Relaxed structures: MnCo2Ge

In MnCo2Ge, every Co atom was replaced by Fe or Rh. Each began in the structure of MnCo2Ge, and the atoms and the lattice relaxed within its symmetry.

MnFe2Ge (Fm-3m), spin-polarized, not the ground state, relaxed in PBE (VASP):
{"group": "Fm-3m", "cell": {"a": 5.69}, "sites": [["Fe", "8c", 0.25, 0.25, 0.25], ["Ge", "4a", 0, 0, 0], ["Mn", "4b", 0, 0, 0.5]]}

MnFe2Ge (Fm-3m), spin-polarized, not the ground state, relaxed in PBEsol (GPAW):
{"group": "Fm-3m", "cell": {"a": 5.635}, "sites": [["Fe", "8c", 0.25, 0.25, 0.25], ["Ge", "4a", 0, 0, 0], ["Mn", "4b", 0, 0, 0.5]]}

MnRh2Ge (Fm-3m), spin-polarized, relaxed in PBE (VASP):
{"group": "Fm-3m", "cell": {"a": 6.077}, "sites": [["Ge", "4a", 0, 0, 0], ["Mn", "4b", 0, 0, 0.5], ["Rh", "8c", 0.25, 0.25, 0.25]]}

MnRh2Ge (Fm-3m), held on the lattice of MnCo2Ge, spin-polarized, relaxed in PBE (VASP):
{"group": "Fm-3m", "cell": {"a": 5.732}, "sites": [["Ge", "4a", 0, 0, 0], ["Mn", "4b", 0, 0, 0.5], ["Rh", "8c", 0.25, 0.25, 0.25]]}

MnRh2Ge (Fm-3m), held on the lattice of MnCo2Ge, spin-polarized, relaxed in PBEsol (GPAW):
{"group": "Fm-3m", "cell": {"a": 5.668}, "sites": [["Ge", "4a", 0, 0, 0], ["Mn", "4b", 0, 0, 0.5], ["Rh", "8c", 0.25, 0.25, 0.25]]}
